Relaxed structures: HfMoNi

Biaxial strain was applied to HfMoNi in the (001) plane. Positive strain is tensile. The atoms and the rest of the lattice relaxed, so that the only stress is the imposed one.

HfMoNi (Imma), -0.5% biaxial strain in the (001) plane, relaxed in PBEsol (GPAW):
{"group": "Imma", "cell": {"a": 4.914, "b": 5.008, "c": 7.525}, "sites": [["Hf", "4e", 0, 0.25, 0.1213], ["Mo", "4d", 0.25, 0.25, 0.75], ["Ni", "4b", 0, 0, 0.5]]}

HfMoNi (Imma), -1% biaxial strain in the (001) plane, relaxed in PBEsol (GPAW):
{"group": "Imma", "cell": {"a": 4.889, "b": 4.983, "c": 7.567}, "sites": [["Hf", "4e", 0, 0.25, 0.1209], ["Mo", "4d", 0.25, 0.25, 0.75], ["Ni", "4b", 0, 0, 0.5]]}

HfMoNi (Imma), -1.5% biaxial strain in the (001) plane, relaxed in PBEsol (GPAW):
{"group": "Imma", "cell": {"a": 4.864, "b": 4.958, "c": 7.611}, "sites": [["Hf", "4e", 0, 0.25, 0.1205], ["Mo", "4d", 0.25, 0.25, 0.75], ["Ni", "4b", 0, 0, 0.5]]}

HfMoNi (Imma), -1.5% biaxial strain in the (001) plane, other dimensions held, relaxed in PBEsol (GPAW):
{"group": "Imma", "cell": {"a": 4.864, "b": 4.958, "c": 7.482}, "sites": [["Hf", "4e", 0, 0.25, 0.1216], ["Mo", "4d", 0.25, 0.25, 0.75], ["Ni", "4b", 0, 0, 0.5]]}
